Crystal record: RbCo2F6 (Imma)

The starting structure is that of CsCuFeF6 (Imma), with Fe replaced by Co, Cu replaced by Co, and Cs replaced by Rb.

Method
VASP relaxed the atoms and the lattice in PBE+U, with PBE PAW potentials (F, Co, Rb_sv), a 520 eV cutoff, Gaussian smearing of 0.05 eV, U = 3.32 eV on Co d and 4×4×4 k-points along the computed cell's own vectors. r2SCAN was run once at that geometry, with no U, from the same starting spins. The spins are collinear and spin–orbit coupling is left out, so no moment has an orbital part. An atom's moment is the part within a sphere round it, so the atoms' moments needn't add up to the cell's. In a test, such moments on V to Ni lay typically 0.2 to 0.4 μB from measured ordered moments. In a test, a search of spin orders like the one below ended with antiparallel spins for three in four known antiferromagnets, and with parallel ones for seven in eight ferromagnets.

Computing times, on virtual CPUs of a shared server
Method | k-points | Work | Runs | Total CPU time
PBE+U (VASP) | 4×4×4 | 1 cell of 18 atoms, relaxed | 20 | 35 h
r2SCAN (VASP) | 4×4×4 | 1 cell of 18 atoms, fixed geometry | 1 | 15 h
A total includes any relaxation, mostly from another method's geometry, and further runs for band edges, spin states, other properties or references, whose cells and meshes can differ.

The PBE+U formation energy is against the pure elements, each relaxed by the same method but with no U on Co. It includes the fitted corrections of Wang et al. (2021) that the Materials Project uses: −0.462 eV for each F and −1.638 eV for each Co. In a test on known compounds, such values lay typically 0.05 eV per atom from measured enthalpies, and over 0.18 in one case of ten. It doesn't show whether the crystal is stable against other compounds.

Results
Property | Method and value
Net spin moment of the 18-atom cell | PBE+U gives 2.00 μB, r2SCAN gives 0.96 μB
Formation energy | PBE+U gives −2.502 eV/atom
Volume | PBE+U gives 15.55 Å³ per atom

In PBE+U the state given has antiparallel spins that don't cancel, and a gap at the computed k-points. Its spins started with sizes of 4 μB on Co. The crystal was first relaxed from a start with parallel spins, and two other patterns of signs were then tried at that geometry. The lower lay 38 meV per atom of Co below the first state, so it was relaxed in its turn and is the one given. The first had parallel spins, with a net moment of 14.00 μB for this cell. An order that wasn't tried may lie lower. The relaxation kept the symmetry of the atoms and their starting spins. Any distortions of under 0.02 Å were then averaged out. r2SCAN reached another spin state than PBE+U did.

Structure
The crystal is orthorhombic (Imma). Its 18-atom cell in fractional coordinates:
a, b, c = 7.324, 7.324, 7.324 Å; α, β, γ = 119.66°, 119.33°, 90.87°
F 0.8182 0.0682 0.75
F 0.4222 0.6722 0.75
F 0.831 0.6883 0.7647
F 0.4236 0.0663 0.7353
F 0.831 0.0663 0.1427
F 0.4236 0.6883 0.3573
F 0.1818 0.9318 0.25
F 0.5778 0.3278 0.25
F 0.169 0.3117 0.2353
F 0.5764 0.9337 0.2647
F 0.169 0.9337 0.8573
F 0.5764 0.3117 0.6427
Co 0.5 0 0.5
Co 0 0 0
Co 0.5 0 0
Co 0.5 0.5 0.5
Rb 0.8724 0.6224 0.25
Rb 0.1276 0.3776 0.75

Spin moments in μB, in the same order of atoms:
PBE+U: 0.15 −0.04 0.09 0.09 0.09 0.09 0.15 −0.04 0.09 0.09 0.09 0.09 3.24 3.24 −2.73 −2.73 0.00 0.00
r2SCAN: 0.14 −0.10 0.05 0.05 0.05 0.05 0.14 −0.10 0.05 0.05 0.05 0.05 3.12 3.12 −2.89 −2.89 0.00 0.00